Relaxed structures: ErAgOS

In ErAgOS, every Er atom was replaced by Sc, La or Dy. Each began in the structure of ErAgOS, and the atoms and the lattice relaxed within its symmetry.

LaAgOS (I-4m2), unstable to distortion according to a learned potential, relaxed in PBE:
{"group": "I-4m2", "cell": {"a": 5.468, "c": 11.012}, "sites": [["Ag", "2a", 0, 0, 0], ["Ag", "2d", 0, 0.5, 0.75], ["La", "2b", 0, 0, 0.5], ["La", "2c", 0, 0.5, 0.25], ["O", "4f", 0, 0.5, 0.0346], ["S", "4e", 0, 0, 0.2416]]}

LaAgOS (I-4m2), held on the lattice of ErAgOS, relaxed in PBE:
{"group": "I-4m2", "cell": {"a": 5.175, "c": 10.762}, "sites": [["Ag", "2a", 0, 0, 0], ["Ag", "2d", 0, 0.5, 0.75], ["La", "2b", 0, 0, 0.5], ["La", "2c", 0, 0.5, 0.25], ["O", "4f", 0, 0.5, 0.0277], ["S", "4e", 0, 0, 0.2361]]}
